ScSbO4 (Cmmm)

The starting structure is a calculated one, made by putting other elements into a structure from the Materials Project or the Crystallography Open Database and relaxing it with the learned potential PET-OMat.

Method
We optimised the atoms and lattice with plane-wave r2SCAN in VASP, keeping the symmetry. We then ran G0W0@r2SCAN (VASP) on the result.

Computing times, on virtual CPUs of a shared Intel Xeon server
Method | k-points | One run
r2SCAN (VASP) | 5×5×8 | 69 s on 1 CPU
LAK (VASP) | 5×5×8 | 1.7 min on 1 CPU
HSEsol (VASP) | 3×3×5 | 6.5 min on 2 CPUs
HSE06 (VASP) | 3×3×5 | 6.6 min on 2 CPUs
G0W0@r2SCAN (VASP) | 3×3×5 | 5.6 min on 16 CPUs
QSGW (VASP) | 2×2×3 | 9.2 min on 8 CPUs
One run is the wall time to compute the 6-atom cell from scratch, at fixed geometry with those k-points, plus any analysis of its bands, orbitals and charges, which differs between methods.

The G0W0@r2SCAN gap is rough, as its basis and k-mesh aren't fully converged. Spin-orbit coupling is left out of the gap, though the crystal holds Sb. A mobility here is the drift mobility that phonons alone allow, with no impurities, defects or alloy disorder; a Hall mobility can be 0.6 to 2 times that. It is from the Boltzmann equation at the r2SCAN geometry, with bands fitted to a separate HSE06 run and spin–orbit coupling added. The phonons and couplings are PBEsol's, as the program for them takes no meta-GGA. The phonons are adjusted to match the speeds of sound and zone-centre vibrations of r2SCAN (VASP), and PBEsol's permittivity is lowered by a rule tuned to measured ones. In tests with r2SCAN the mobility was 0.7 to 1.2 times the highest measured one for the purest crystals (Si, Ge, GaAs and InP). Across 33 crystals this ratio was typically 1.3, as it was with PBEsol, and between 0.8 and 5 in four cases out of five. A change of under about 10% can be numerical.

Properties
Method | Band gap (eV) | Formation energy (eV/atom) | Volume per atom (Å³) | Electron mobility at 300 K (mean over directions), in cm²/(V s)
r2SCAN | 2.25 | −2.614 | 11.91 | 223
G0W0@r2SCAN | 3.78 | n/a | n/a | n/a

In r2SCAN the gap is direct; the valence edge is mainly O p. QSGW tends to overestimate gaps. The self-consistent QSGW in the program VASP gives a band gap of 4.83 eV. Local-orbital PBEsol in the program SIESTA disagrees on the band gap, giving 1.06 eV.

Stability
At 0 K, r2SCAN finds no imaginary vibration at the zone centre.

Structure
The crystal is orthorhombic (Cmmm). Its primitive cell in fractional coordinates:
a, b, c = 4.774, 4.774, 3.138 Å; α, β, γ = 90°, 90°, 92.34°
O 0.2054 0.2054 0.5
O 0.7946 0.7946 0.5
O 0.6868 0.3132 0
O 0.3132 0.6868 0
Sc 0 0 0
Sb 0.5 0.5 0.5